Relaxed structures: ZnSnP2

In ZnSnP2, one P atom in 16 was replaced by N or Br. All runs used one cell of 32 atoms, in which the atoms and the lattice relaxed.

N substituting for P in ZnSnP2 (I-42d), 1 in 16, relaxed in r2SCAN (our DFT code):
32
Lattice="5.6018 -5.6079 0.0034 -5.6018 -5.6079 -0.0034 -0.0068 5.6079 -11.1599" pbc="T T T"
Sn -2.765 -2.746 -11.08
Zn -0.037 -0.029 -11.057
P -1.221 -4.193 -9.71
P 1.254 -1.484 -9.688
P -4.347 -1.331 -9.723
P -1.359 1.415 -9.705
Sn 2.803 -0.006 -8.38
Zn -0.024 2.829 -8.367
Zn 0.188 -2.997 -8.16
Sn -2.931 0.122 -8.224
N 1.396 -4.255 -6.974
P -1.398 -1.509 -6.993
P 4.19 -1.509 -6.955
P 1.396 1.534 -6.974
Zn 2.604 -2.997 -5.789
Sn 0.122 -5.486 -5.728
Zn -2.786 -2.779 -5.584
Sn -0.01 -0.006 -5.569
P 1.538 -1.484 -4.261
P 1.537 -6.939 -4.229
P -1.451 -4.193 -4.247
P 4.014 -4.193 -4.238
Sn -0.044 -8.354 -2.871
Zn -2.772 -5.637 -2.895
Zn 2.787 -5.571 -2.758
Sn 0.022 -2.808 -2.761
P -4.208 -4.315 -1.512
P -1.401 -6.848 -1.396
P -1.401 -1.264 -1.396
P 1.405 -4.315 -1.28
Zn 0.012 -11.179 -0.031
Sn 2.778 -8.416 -0.028

N substituting for P in ZnSnP2 (I-42d), 1 in 16, relaxed in PBEsol (our DFT code):
32
Lattice="5.5748 -5.5815 0.0042 -5.5748 -5.5815 -0.0042 -0.0085 5.5815 -11.107" pbc="T T T"
Sn -2.752 -2.731 -11.025
Zn -0.038 -0.032 -10.999
P -1.199 -4.168 -9.66
P -4.343 -1.322 -9.678
P -1.339 1.412 -9.662
P 1.228 -1.484 -9.638
Sn 2.787 -0.007 -8.343
Zn -0.026 2.818 -8.324
Sn -2.913 0.119 -8.189
Zn 0.196 -2.992 -8.109
P -1.385 -1.518 -6.967
N 1.388 -4.227 -6.941
P 4.162 -1.518 -6.915
P 1.388 1.54 -6.941
Zn 2.58 -2.992 -5.773
Sn 0.115 -5.462 -5.697
Zn -2.772 -2.764 -5.562
Sn -0.01 -0.007 -5.539
P 1.545 -6.904 -4.208
P -1.459 -4.169 -4.224
P 3.976 -4.168 -4.222
P 1.549 -1.484 -4.244
Sn -0.046 -8.312 -2.861
Zn -2.76 -5.613 -2.886
Zn 2.772 -5.538 -2.743
Sn 0.023 -2.793 -2.743
P -4.187 -4.309 -1.513
P -1.395 -6.799 -1.389
P -1.395 -1.24 -1.389
P 1.397 -4.309 -1.266
Zn 0.013 -11.12 -0.032
Sn 2.762 -8.375 -0.031

N substituting for P in ZnSnP2 (I-42d), 1 in 16, relaxed in HSE06 (our DFT code):
32
Lattice="5.6125 -5.6212 0.0052 -5.6125 -5.6212 -0.0052 -0.0105 5.6212 -11.1926" pbc="T T T"
Sn -2.776 -2.75 -11.114
Zn -0.044 -0.026 -11.086
P -4.342 -1.333 -9.753
P -1.249 -4.199 -9.739
P 1.27 -1.487 -9.713
P -1.392 1.42 -9.731
Sn 2.806 -0.007 -8.403
Zn -0.028 2.834 -8.391
Zn 0.189 -3.013 -8.179
Sn -2.945 0.119 -8.247
N 1.397 -4.292 -6.994
P -1.406 -1.49 -7.015
P 4.199 -1.49 -6.973
P 1.397 1.517 -6.994
Zn 2.604 -3.013 -5.809
Sn 0.126 -5.503 -5.746
Zn -2.792 -2.788 -5.602
Sn -0.013 -0.007 -5.586
P -1.428 -4.201 -4.263
P 1.523 -1.487 -4.275
P 1.523 -6.954 -4.241
P 4.042 -4.199 -4.249
Sn -0.043 -8.371 -2.879
Zn -2.776 -5.647 -2.907
Zn 2.793 -5.582 -2.763
Sn 0.024 -2.814 -2.77
P -4.215 -4.303 -1.519
P -1.404 -6.882 -1.4
P -1.404 -1.289 -1.4
P 1.406 -4.303 -1.282
Zn 0.011 -11.203 -0.033
Sn 2.78 -8.435 -0.025

N substituting for P in ZnSnP2 (I-42d), 1 in 16, relaxed in LDA (CP2K):
32
Lattice="5.5227 -5.5289 0.0044 -5.5227 -5.5289 -0.0044 -0.0088 5.5289 -10.996" pbc="T T T"
Sn -2.726 -2.705 -10.917
Zn -0.038 -0.031 -10.891
P -1.2 -4.128 -9.562
P -4.292 -1.31 -9.582
P -1.335 1.4 -9.567
P 1.226 -1.468 -9.543
Sn 2.761 -0.008 -8.258
Zn -0.024 2.791 -8.241
Sn -2.883 0.117 -8.113
Zn 0.194 -2.963 -8.029
N 1.375 -4.197 -6.871
P -1.371 -1.495 -6.897
P 1.375 1.515 -6.871
P 4.122 -1.495 -6.846
Zn 2.557 -2.963 -5.714
Sn 0.11 -5.412 -5.634
Zn -2.748 -2.738 -5.507
Sn -0.011 -0.008 -5.485
P 1.52 -6.839 -4.166
P -1.438 -4.129 -4.18
P 3.95 -4.128 -4.18
P 1.524 -1.468 -4.2
Zn -2.735 -5.56 -2.856
Sn -0.046 -8.234 -2.83
Zn 2.747 -5.487 -2.716
Sn 0.022 -2.766 -2.717
P -4.148 -4.258 -1.495
P -1.382 -6.745 -1.376
P -1.382 -1.238 -1.376
P 1.384 -4.258 -1.256
Zn 0.012 -11.015 -0.031
Sn 2.737 -8.295 -0.03

Br substituting for P in ZnSnP2 (I-42d), 1 in 16, relaxed in r2SCAN (our DFT code):
32
Lattice="5.6523 -5.7329 -0.0039 -5.6523 -5.7329 0.0039 0.0073 5.7329 -11.4351" pbc="T T T"
Sn -2.803 2.841 -11.421
Zn 0.02 5.646 -11.401
P 1.331 -1.352 -10.098
P -1.281 -4.336 -10.018
P -4.353 -1.561 -10.033
P -1.265 1.391 -10.039
Zn -0.233 -2.57 -8.854
Sn -2.853 -0.058 -8.629
Sn 2.834 -0.007 -8.56
Zn 0.001 2.791 -8.595
P 4.281 -1.563 -7.176
Br 1.418 -3.612 -7.148
P -1.446 -1.563 -7.12
P 1.418 1.527 -7.148
Sn 0.036 -5.791 -5.663
Zn -2.818 -2.942 -5.697
Sn 0.001 -0.007 -5.735
Zn 3.068 -2.57 -5.442
P 1.536 -7.294 -4.259
P -1.552 -4.342 -4.253
P 4.117 -4.336 -4.278
P 1.504 -1.352 -4.198
Zn 2.815 -5.82 -2.894
Sn -0.014 -2.892 -2.871
Sn 0.024 -8.687 -2.807
Zn -2.818 -5.719 -2.768
P 1.414 -4.473 -1.525
P -1.412 -7.115 -1.428
P -1.412 -1.344 -1.428
P -4.239 -4.473 -1.331
Zn -0.006 -5.719 -0.089
Sn 2.804 -2.955 -0.054

Br substituting for P in ZnSnP2 (I-42d), 1 in 16, relaxed in PBEsol (our DFT code):
32
Lattice="5.6304 -5.6991 -0.0062 -5.6304 -5.6991 0.0062 0.0121 5.6991 -11.3833" pbc="T T T"
Sn -2.787 2.828 -11.369
Zn 0.021 5.619 -11.348
P 1.312 -1.347 -10.053
P -1.264 -4.311 -9.975
P -4.343 -1.538 -9.977
P -1.232 1.389 -9.998
Zn -0.229 -2.562 -8.812
Sn -2.806 -0.063 -8.589
Zn 0.01 2.778 -8.556
Sn 2.821 -0.007 -8.528
P 4.256 -1.58 -7.157
Br 1.415 -3.641 -7.116
P -1.425 -1.58 -7.076
P 1.415 1.534 -7.116
Zn -2.81 -2.921 -5.67
Sn 0.009 -0.007 -5.704
Sn 0.006 -5.762 -5.637
Zn 3.06 -2.562 -5.42
P 4.094 -4.311 -4.257
P 1.543 -7.237 -4.249
P -1.568 -4.31 -4.228
P 1.518 -1.347 -4.18
Zn 2.809 -5.779 -2.884
Sn -0.014 -2.871 -2.857
Sn 0.024 -8.626 -2.798
Zn -2.808 -5.684 -2.752
P 1.411 -4.456 -1.518
P -1.406 -7.051 -1.421
P -1.406 -1.317 -1.421
P -4.223 -4.456 -1.325
Zn -0.004 -5.684 -0.091
Sn 2.794 -2.927 -0.051

Br substituting for P in ZnSnP2 (I-42d), 1 in 16, relaxed in HSE06 (our DFT code) (doubtful: this method may have relaxed the cell to another structure than the given one):
32
Lattice="5.6436 -5.7891 0.0788 -5.6436 -5.7891 -0.0788 -0.1598 5.7891 -11.2557" pbc="T T T"
Sn 2.635 -2.948 -11.158
Zn -0.309 0.049 -11.245
P -1.444 -4.366 -9.922
P -4.589 -1.588 -9.921
P 1.187 -1.297 -9.948
P -1.724 1.287 -9.706
Zn -0.389 -2.567 -8.776
Zn -0.251 2.721 -8.473
Sn 2.709 -0.018 -8.383
Sn -3.314 -0.187 -8.222
Br 1.311 -3.278 -7.015
P -1.565 -1.538 -7.039
P 4.187 -1.538 -6.991
P 1.311 1.545 -7.015
Sn 0.293 -5.976 -5.887
Zn -2.77 -3.068 -5.636
Sn -0.087 -0.018 -5.648
Zn 3.011 -2.567 -5.254
P -1.298 -4.502 -4.403
P 1.567 -7.377 -4.188
P 4.066 -4.366 -4.109
P 1.435 -1.297 -4.083
Zn -2.712 -5.74 -2.864
Sn -0.013 -2.948 -2.872
Sn 0.006 -8.748 -2.79
Zn 2.759 -5.88 -2.726
P -4.193 -4.47 -1.46
P -1.431 -7.195 -1.427
P 1.332 -4.47 -1.394
P -1.431 -1.443 -1.427
Sn 2.776 -2.959 0.016
Zn 0.023 -0.091 -0.048

Br substituting for P in ZnSnP2 (I-42d), 1 in 16, relaxed in LDA (CP2K):
32
Lattice="5.5666 -5.6521 -0.0025 -5.5666 -5.6521 0.0025 0.0045 5.6521 -11.263" pbc="T T T"
Sn -2.767 2.8 -11.247
Zn 0.015 5.564 -11.23
P -1.258 -4.277 -9.871
P -4.296 -1.539 -9.878
P 1.304 -1.326 -9.949
P -1.256 1.364 -9.88
Zn -0.233 -2.533 -8.724
Sn -2.821 -0.064 -8.487
Zn -0.006 2.746 -8.465
Sn 2.788 -0.005 -8.432
P 4.216 -1.547 -7.071
Br 1.394 -3.55 -7.04
P -1.427 -1.547 -7.009
P 1.394 1.513 -7.04
Sn 0.043 -5.716 -5.59
Zn -2.771 -2.906 -5.612
Sn 0.001 -0.005 -5.648
Zn 3.022 -2.533 -5.356
P 1.519 -7.191 -4.199
P -1.522 -4.289 -4.197
P 4.047 -4.277 -4.209
P 1.485 -1.326 -4.131
Sn 0.022 -8.562 -2.767
Zn 2.774 -5.74 -2.85
Sn -0.01 -2.852 -2.831
Zn -2.771 -5.632 -2.727
P 1.394 -4.413 -1.501
P -1.391 -7.006 -1.407
P -1.391 -1.325 -1.407
P -4.176 -4.413 -1.313
Zn -0.011 -5.632 -0.087
Sn 2.763 -2.91 -0.05
